Relaxed structures: Y3PdNiCuAl3

One point defect at a time was put into Y3PdNiCuAl3: Y-on-Al antisite; Y vacancy; Ni interstitial. The perfect cell has 27 atoms. Its lattice was held, and the atoms relaxed.

Y3PdNiCuAl3 (P3), relaxed in r2SCAN:
{"group": "P3", "cell": {"a": 7.011, "c": 4.019}, "sites": [["Al", "3d", 0.2272, 0.0008, 0.4998], ["Cu", "1c", "2/3", "1/3", 0.5002], ["Ni", "1a", 0, 0, 0.9997], ["Pd", "1b", "1/3", "2/3", 0.5003], ["Y", "3d", 0.41, 0.4086, 0.0001]]}

Y3PdNiCuAl3 (P3), relaxed in PBEsol:
{"group": "P3", "cell": {"a": 7.029, "c": 3.901}, "sites": [["Al", "3d", 0.2308, 0.0004, 0.4999], ["Cu", "1c", "2/3", "1/3", 0.5002], ["Ni", "1a", 0, 0, 0.9999], ["Pd", "1b", "1/3", "2/3", 0.5002], ["Y", "3d", 0.4111, 0.41, 0]]}

Y3PdNiCuAl3 (P3), relaxed in r2SCAN+rVV10:
{"group": "P3", "cell": {"a": 6.993, "c": 4.002}, "sites": [["Al", "3d", 0.2277, 0.001, 0.4998], ["Cu", "1c", "2/3", "1/3", 0.5002], ["Ni", "1a", 0, 0, 0.9998], ["Pd", "1b", "1/3", "2/3", 0.5003], ["Y", "3d", 0.4105, 0.409, 0.0001]]}

A neutral Y-on-Al antisite in Y3PdNiCuAl3 (P3), 27-atom cell, relaxed in r2SCAN:
27
Lattice="7.0109 0 4.0187 -3.5054 6.0716 4.0187 -3.5054 -6.0716 4.0187" pbc="T T T"
Al 0.803 -1.395 1.927
Al -1.596 0.005 2.02
Al 0.798 1.378 2.017
Y -1.4 -2.45 4.01
Ni 0.022 -0.031 4.021
Y 2.833 -0.003 3.997
Y -1.386 2.383 4.135
Cu -0.016 -4.036 6.036
Pd -3.455 -2.05 6.006
Al -1.596 -0.013 6.03
Al 0.834 1.371 6.028
Cu 3.487 1.907 5.997
Cu -3.525 2.018 6.038
Pd 0.034 4.057 6.021
Pd 3.504 -1.989 6.053
Al 0.797 -1.391 6.123
Y 2.115 -3.687 7.943
Ni 3.485 -6.023 8.047
Y -1.513 -2.546 7.976
Ni -0.057 0.114 8.024
Y 2.96 0.08 8.003
Y -1.473 2.545 8.041
Y -4.07 0.086 8.088
Y 1.979 3.557 8.102
Y 0.812 -1.479 10.034
Al -1.674 0.056 10.033
Al 0.804 1.463 10.045

A neutral Y-on-Al antisite in Y3PdNiCuAl3 (P3), 27-atom cell, relaxed in PBEsol:
27
Lattice="7.0286 0 3.9012 -3.5143 6.087 3.9012 -3.5143 -6.087 3.9012" pbc="T T T"
Al 0.822 -1.424 1.856
Al -1.615 -0.02 1.965
Al 0.828 1.382 1.968
Y -1.404 -2.474 3.908
Ni 0.03 -0.055 3.908
Y 2.85 -0.019 3.897
Y -1.387 2.387 3.981
Pd -3.475 -2.053 5.834
Al -1.621 -0.017 5.842
Al 0.845 1.392 5.84
Cu 3.497 1.941 5.825
Cu -3.521 2.038 5.842
Pd 0.015 4.063 5.833
Cu -0.01 -4.058 5.879
Pd 3.519 -2.014 5.887
Al 0.814 -1.417 5.964
Y 2.119 -3.69 7.738
Y -1.518 -2.555 7.747
Ni 3.488 -6.024 7.814
Y -4.074 0.085 7.837
Ni -0.069 0.131 7.781
Y 2.973 0.074 7.762
Y -1.483 2.561 7.81
Y 1.983 3.565 7.848
Y 0.798 -1.434 9.731
Al -1.704 0.055 9.748
Al 0.815 1.491 9.754

A neutral Y-on-Al antisite in Y3PdNiCuAl3 (P3), 27-atom cell, relaxed in r2SCAN+rVV10:
27
Lattice="6.9926 0 4.0022 -3.4963 6.0558 4.0022 -3.4963 -6.0558 4.0022" pbc="T T T"
Al 0.802 -1.395 1.918
Al -1.594 0.005 2.011
Al 0.799 1.375 2.008
Y -1.399 -2.447 3.995
Ni 0.022 -0.033 4.005
Y 2.829 -0.003 3.981
Y -1.383 2.379 4.114
Cu -0.017 -4.026 6.012
Pd -3.448 -2.045 5.982
Pd 3.495 -1.983 6.028
Al -1.595 -0.011 6.006
Al 0.834 1.37 6.004
Cu 3.478 1.902 5.973
Cu -3.514 2.015 6.013
Pd 0.033 4.047 5.996
Al 0.795 -1.39 6.1
Y 2.109 -3.675 7.912
Y -1.51 -2.54 7.946
Ni 3.477 -6.008 8.012
Ni -0.057 0.115 7.992
Y 2.954 0.08 7.973
Y -1.471 2.542 8.009
Y -4.059 0.084 8.052
Y 1.975 3.547 8.066
Y 0.808 -1.478 9.99
Al -1.671 0.056 9.992
Al 0.805 1.46 10.004

A neutral Y vacancy in Y3PdNiCuAl3 (P3), 27-atom cell, relaxed in r2SCAN:
26
Lattice="7.0109 0 4.0187 -3.5054 6.0716 4.0187 -3.5054 -6.0716 4.0187" pbc="T T T"
Al 0.82 -1.367 2.012
Al -1.563 0.01 2.012
Al 0.812 1.393 1.993
Y -1.444 -2.521 4.035
Ni 0.014 0.023 4.01
Y -1.459 2.531 4.04
Y 2.838 0.019 4.055
Cu -0.025 -4.14 6.038
Pd 3.515 -2.03 6.012
Pd -3.534 -1.935 6.03
Al 0.769 -1.388 6.006
Al -1.606 0.006 6.03
Al 0.777 1.409 6.025
Cu -3.52 1.904 6.034
Cu 3.519 2.048 6.014
Pd -0.024 4.124 6.045
Y 2.063 -3.59 8.02
Y -1.467 -2.453 8.021
Ni 0.035 -0.009 8.032
Y 2.886 0.005 7.974
Y -1.454 2.445 8.037
Y 2.075 3.563 8.046
Ni -6.942 -0.018 8.056
Al -1.602 -0.002 10.042
Al 0.806 -1.372 10.065
Al 0.832 1.338 10.076

A neutral Y vacancy in Y3PdNiCuAl3 (P3), 27-atom cell, relaxed in PBEsol:
26
Lattice="7.0286 0 3.9012 -3.5143 6.087 3.9012 -3.5143 -6.087 3.9012" pbc="T T T"
Ni 0.003 -0.01 0.012
Al 0.846 -1.383 1.922
Al 0.831 1.417 1.909
Al -1.609 0.009 1.951
Y -1.447 -2.501 3.913
Ni 0.026 0.018 3.882
Y 2.865 0.014 3.915
Y -1.461 2.513 3.919
Cu -0.022 -4.134 5.837
Pd 3.518 -2.027 5.84
Al 0.796 -1.405 5.831
Al 0.798 1.422 5.849
Cu 3.524 2.036 5.846
Pd -0.016 4.115 5.841
Pd -3.53 -1.962 5.876
Al -1.645 0.004 5.894
Cu -3.529 1.926 5.876
Y 2.057 -3.58 7.789
Y -1.456 -2.486 7.79
Ni 0.046 -0.008 7.811
Y 2.901 -0.001 7.774
Y -1.451 2.479 7.798
Y 2.07 3.56 7.807
Al -1.659 -0.002 9.709
Al 0.836 -1.391 9.8
Al 0.851 1.37 9.803

A neutral Y vacancy in Y3PdNiCuAl3 (P3), 27-atom cell, relaxed in r2SCAN+rVV10:
26
Lattice="6.9926 0 4.0022 -3.4963 6.0558 4.0022 -3.4963 -6.0558 4.0022" pbc="T T T"
Al 0.817 -1.368 2.003
Al -1.563 0.011 2.002
Al 0.813 1.391 1.982
Y -1.442 -2.515 4.019
Ni 0.013 0.023 3.994
Y 2.834 0.019 4.037
Y -1.457 2.526 4.023
Cu -0.026 -4.134 6.006
Pd 3.505 -2.024 5.987
Pd -3.527 -1.923 6.014
Al 0.769 -1.388 5.981
Al -1.605 0.007 6.011
Al 0.778 1.407 6
Cu -3.512 1.895 6.017
Cu 3.51 2.041 5.988
Pd -0.025 4.119 6.013
Y 2.883 0.005 7.943
Y 2.056 -3.576 7.987
Y -1.463 -2.452 7.987
Ni -6.923 -0.019 8.023
Ni 0.04 -0.008 8
Y -1.451 2.443 8.004
Y 2.067 3.549 8.012
Al 0.804 -1.372 10.026
Al -1.602 -0.001 9.995
Al 0.835 1.336 10.037

A neutral Ni interstitial in Y3PdNiCuAl3 (P3), 27-atom cell, relaxed in r2SCAN:
28
Lattice="7.0109 0 4.0187 -3.5054 6.0716 4.0187 -3.5054 -6.0716 4.0187" pbc="T T T"
Al 0.832 -1.371 2.046
Al -1.539 -0.007 2.036
Al 0.868 1.361 2.07
Y -1.364 -2.469 4.031
Ni 0.025 0.045 4.04
Y 2.951 0.136 4.043
Y -1.49 2.494 4.03
Ni -3.4 5.98 4.031
Cu 3.591 2.148 5.904
Pd -3.545 -1.992 5.971
Pd 3.589 -2.011 5.988
Al 0.851 -1.285 5.954
Al -1.618 0.046 6.021
Cu -3.489 2.031 6.018
Al 0.78 1.428 6.05
Pd -0.046 4.104 6.11
Cu 0.073 -3.928 6.158
Y 2.439 -3.8 7.995
Y -1.768 -2.446 8.04
Ni 0.595 -2.338 8.03
Y 2.902 0.009 7.963
Ni -0.011 0.074 8.018
Y 2.1 3.6 8.029
Y -4.106 0.095 8.093
Y -1.425 2.506 8.059
Al -1.557 0.01 10.028
Al 0.921 1.388 9.956
Al 0.861 -1.308 10.103

A neutral Ni interstitial in Y3PdNiCuAl3 (P3), 27-atom cell, relaxed in PBEsol:
28
Lattice="7.0286 0 3.9012 -3.5143 6.087 3.9012 -3.5143 -6.087 3.9012" pbc="T T T"
Al 0.848 -1.383 2.002
Al -1.563 -0.004 1.977
Al 0.881 1.385 1.998
Y -1.38 -2.485 3.914
Ni 0.016 0.066 3.928
Y 2.972 0.143 3.924
Y -1.486 2.509 3.916
Ni -3.415 6.025 3.917
Al 0.889 -1.304 5.738
Cu 3.583 2.145 5.747
Pd -3.556 -2 5.79
Pd 3.6 -2.019 5.8
Al -1.645 0.036 5.844
Cu -3.496 2.033 5.843
Al 0.803 1.451 5.891
Cu 0.06 -3.949 5.96
Pd -0.044 4.117 5.951
Y 2.921 0.004 7.731
Y 2.424 -3.796 7.753
Y -1.785 -2.474 7.806
Ni 0.577 -2.333 7.792
Ni -0.013 0.054 7.778
Y -1.427 2.501 7.821
Y 2.119 3.62 7.798
Y -4.111 0.085 7.856
Al -1.584 -0.003 9.736
Al 0.932 1.409 9.655
Al 0.892 -1.321 9.837

A neutral Ni interstitial in Y3PdNiCuAl3 (P3), 27-atom cell, relaxed in r2SCAN+rVV10:
28
Lattice="6.9926 0 4.0022 -3.4963 6.0558 4.0022 -3.4963 -6.0558 4.0022" pbc="T T T"
Al 0.831 -1.37 2.038
Al -1.537 -0.005 2.028
Al 0.87 1.36 2.059
Y -1.362 -2.466 4.014
Ni 0.026 0.047 4.024
Y 2.947 0.138 4.027
Y -1.487 2.49 4.013
Ni -3.391 5.967 4.015
Pd -3.537 -1.987 5.945
Al 0.853 -1.284 5.926
Cu 3.579 2.141 5.882
Pd 3.578 -2.006 5.962
Al -1.616 0.046 5.995
Al 0.782 1.427 6.028
Cu -3.48 2.026 5.993
Cu 0.072 -3.92 6.131
Pd -0.046 4.095 6.087
Y 2.897 0.009 7.931
Y 2.433 -3.787 7.962
Y -1.767 -2.441 8.008
Ni 0.59 -2.335 7.997
Ni -0.012 0.071 7.985
Y -1.424 2.501 8.026
Y 2.095 3.589 7.997
Y -4.092 0.094 8.058
Al 0.921 1.386 9.915
Al -1.556 0.011 9.988
Al 0.86 -1.307 10.064
